Relaxed structures: K2AgSbBr6

Hydrostatic pressure was applied to K2AgSbBr6. The atoms and the lattice relaxed at each pressure.

K2AgSbBr6 (Fm-3m), unstable to distortion according to a learned potential, relaxed in LDA (CP2K):
{"group": "Fm-3m", "cell": {"a": 10.893}, "sites": [["Ag", "4b", 0, 0, 0.5], ["Br", "24e", 0, 0, 0.2536], ["K", "8c", 0.25, 0.25, 0.25], ["Sb", "4a", 0, 0, 0]]}

K2AgSbBr6 (Fm-3m), at 1 GPa, relaxed in r2SCAN (VASP):
{"group": "Fm-3m", "cell": {"a": 10.999}, "sites": [["Ag", "4b", 0, 0, 0.5], ["Br", "24e", 0, 0, 0.2511], ["K", "8c", 0.25, 0.25, 0.25], ["Sb", "4a", 0, 0, 0]]}

K2AgSbBr6 (Fm-3m), at 1 GPa, relaxed in PBEsol (GPAW):
{"group": "Fm-3m", "cell": {"a": 10.887}, "sites": [["Ag", "4b", 0, 0, 0.5], ["Br", "24e", 0, 0, 0.2524], ["K", "8c", 0.25, 0.25, 0.25], ["Sb", "4a", 0, 0, 0]]}

K2AgSbBr6 (Fm-3m), at 1 GPa, relaxed in LDA (CP2K):
{"group": "Fm-3m", "cell": {"a": 10.788}, "sites": [["Ag", "4b", 0, 0, 0.5], ["Br", "24e", 0, 0, 0.254], ["K", "8c", 0.25, 0.25, 0.25], ["Sb", "4a", 0, 0, 0]]}

K2AgSbBr6 (Fm-3m), at 2 GPa, relaxed in r2SCAN (VASP):
{"group": "Fm-3m", "cell": {"a": 10.89}, "sites": [["Ag", "4b", 0, 0, 0.5], ["Br", "24e", 0, 0, 0.2517], ["K", "8c", 0.25, 0.25, 0.25], ["Sb", "4a", 0, 0, 0]]}

K2AgSbBr6 (Fm-3m), at 2 GPa, relaxed in PBEsol (GPAW):
{"group": "Fm-3m", "cell": {"a": 10.785}, "sites": [["Ag", "4b", 0, 0, 0.5], ["Br", "24e", 0, 0, 0.2529], ["K", "8c", 0.25, 0.25, 0.25], ["Sb", "4a", 0, 0, 0]]}

K2AgSbBr6 (Fm-3m), at 2 GPa, relaxed in LDA (CP2K):
{"group": "Fm-3m", "cell": {"a": 10.696}, "sites": [["Ag", "4b", 0, 0, 0.5], ["Br", "24e", 0, 0, 0.2543], ["K", "8c", 0.25, 0.25, 0.25], ["Sb", "4a", 0, 0, 0]]}

K2AgSbBr6 (Fm-3m), at 3 GPa, relaxed in r2SCAN (VASP):
{"group": "Fm-3m", "cell": {"a": 10.795}, "sites": [["Ag", "4b", 0, 0, 0.5], ["Br", "24e", 0, 0, 0.2522], ["K", "8c", 0.25, 0.25, 0.25], ["Sb", "4a", 0, 0, 0]]}

K2AgSbBr6 (Fm-3m), at 3 GPa, relaxed in PBEsol (GPAW):
{"group": "Fm-3m", "cell": {"a": 10.695}, "sites": [["Ag", "4b", 0, 0, 0.5], ["Br", "24e", 0, 0, 0.2532], ["K", "8c", 0.25, 0.25, 0.25], ["Sb", "4a", 0, 0, 0]]}

K2AgSbBr6 (Fm-3m), at 3 GPa, relaxed in LDA (CP2K):
{"group": "Fm-3m", "cell": {"a": 10.615}, "sites": [["Ag", "4b", 0, 0, 0.5], ["Br", "24e", 0, 0, 0.2545], ["K", "8c", 0.25, 0.25, 0.25], ["Sb", "4a", 0, 0, 0]]}

K2AgSbBr6 (Fm-3m), at 4 GPa, relaxed in r2SCAN (VASP):
{"group": "Fm-3m", "cell": {"a": 10.711}, "sites": [["Ag", "4b", 0, 0, 0.5], ["Br", "24e", 0, 0, 0.2525], ["K", "8c", 0.25, 0.25, 0.25], ["Sb", "4a", 0, 0, 0]]}

K2AgSbBr6 (Fm-3m), at 4 GPa, relaxed in PBEsol (GPAW):
{"group": "Fm-3m", "cell": {"a": 10.615}, "sites": [["Ag", "4b", 0, 0, 0.5], ["Br", "24e", 0, 0, 0.2535], ["K", "8c", 0.25, 0.25, 0.25], ["Sb", "4a", 0, 0, 0]]}

K2AgSbBr6 (Fm-3m), at 4 GPa, relaxed in LDA (CP2K):
{"group": "Fm-3m", "cell": {"a": 10.542}, "sites": [["Ag", "4b", 0, 0, 0.5], ["Br", "24e", 0, 0, 0.2546], ["K", "8c", 0.25, 0.25, 0.25], ["Sb", "4a", 0, 0, 0]]}
